Ir4NiAu (P4/mmm)

Ir4NiAu was built from Pt4NiAu (P4/mmm) by replacing Pt by Rh, then replacing Rh by Ir.

Method
Our DFT code relaxed the cell in r2SCAN, with our DFT code's soft PAW datasets, plane waves to 500 eV, Gaussian smearing of 0.1 eV. That geometry also served for AM05+SOC (VASP). A copy was also relaxed with the hybrid HSE06 (our DFT code) and PBEsol (our DFT code).

Computing times, on virtual CPUs of a shared AMD EPYC server
Method | k-points | One run
r2SCAN (our DFT code) | 13×13×3 | 35 s on 1 CPU
r2SCAN (VASP) | 13×13×3 | not given
PBEsol (our DFT code) | 13×13×3 | 33 s on 1 CPU
AM05+SOC (VASP) | 13×13×3 | not given
r2SCAN+rVV10 (our DFT code) | 13×13×3 | 26 s on 1 CPU
HSE06 (our DFT code) | 11×11×3 | 40 s on 4 CPUs
HISS (our DFT code) | 11×11×3 | 42 s on 4 CPUs
PBEsol+DMFT (w2dynamics) | 18×18×4 | not given
One run is the wall time to compute the 6-atom cell from scratch, at fixed geometry with those k-points, plus any analysis of its bands, orbitals and charges, which differs between methods. DMFT's k-points and times are for primitive cells, which can have fewer atoms, and one run covers its bands and all the iterations of its loop.

The properties listed below are for a state with no moment on Ni. HSE06 tends to make a metal's bands too wide and its moments too large, so a GGA is often nearer to measurement. The density of states is a broadened average over interpolated bands, and can be 20% or more from the value at the Fermi level itself.

Properties
Formation energy (eV/atom): r2SCAN gives 0.169, HSE06 gives 0.198, PBEsol gives 0.156
Volume per atom (Å³): r2SCAN gives 14.19, HSE06 gives 14.04, PBEsol gives 13.99
Bulk modulus (GPa): HSE06 gives 290, PBEsol gives 297
Density of states at E_F (states/eV per atom): r2SCAN gives 1.00, HSE06 gives 0.62, PBEsol gives 1.13, AM05+SOC gives 1.16
Shear modulus (GPa): HSE06 gives 138, PBEsol gives 131
Debye temperature from elasticity (K): HSE06 gives 360, PBEsol gives 351
Highest phonon at Γ (cm⁻¹): r2SCAN gives 237, HSE06 gives 249, PBEsol gives 240

It has no band gap in r2SCAN, and the states at the Fermi level are mainly Ir d. It has none in HSE06 or HISS either. The machine-learned potential MACE-MPA-0 disagrees on the shear modulus, giving 96 GPa. Dynamical mean-field theory (PBEsol+DMFT in w2dynamics; U = 8.5 eV and J = 0.93 eV on Ni d) describes the paramagnet at 600 K. Such results depend on U and J. The paramagnet is a Fermi liquid. It has a mass enhancement of 1.1 and no large unscreened d moment.

Stability
At 0 K, r2SCAN finds no imaginary vibration at the zone centre. In r2SCAN it is unstable against its elements.

Structure
The crystal is tetragonal (P4/mmm). Its primitive cell in extended XYZ format, in Å:
6
Lattice="2.7308 0 0 0 2.7308 0 0 0 11.4155" pbc="T T T"
Ni 0 0 0
Ir 0 0 3.563
Ir 0 0 7.852
Ir 1.365 1.365 1.753
Ir 1.365 1.365 9.662
Au 1.365 1.365 5.708